Relaxed structures: Ga2AsSb

In Ga2AsSb, one As atom in 8 was replaced by Si or Ge. All runs used one cell of 32 atoms, in which the atoms and the lattice relaxed.

Si substituting for As in Ga2AsSb (P-4m2), 1 in 8, relaxed in PBEsol (GPAW):
{"group": "I-42m", "cell": {"a": 11.776, "c": 11.823}, "sites": [["As", "2a", 0, 0, 0], ["As", "4c", 0, 0.5, 0], ["As", "8i", 0.25, 0.25, 0.5013], ["Ga", "8i", 0.1218, 0.1218, 0.6125], ["Ga", "8i", 0.1248, 0.1248, 0.1173], ["Ga", "16j", 0.1249, 0.3743, 0.3834], ["Sb", "16j", 0.0016, 0.2495, 0.7496], ["Si", "2b", 0, 0, 0.5]]}

Ge substituting for As in Ga2AsSb (P-4m2), 1 in 8, relaxed in PBEsol (GPAW):
{"group": "I-42m", "cell": {"a": 11.79, "c": 11.833}, "sites": [["As", "2a", 0, 0, 0], ["As", "4c", 0, 0.5, 0], ["As", "8i", 0.2495, 0.2495, 0.0011], ["Ga", "8i", 0.1234, 0.1234, 0.6138], ["Ga", "8i", 0.1245, 0.1245, 0.1174], ["Ga", "16j", 0.1248, 0.3744, 0.3836], ["Ge", "2b", 0, 0, 0.5], ["Sb", "16j", 0.0014, 0.2498, 0.7499]]}
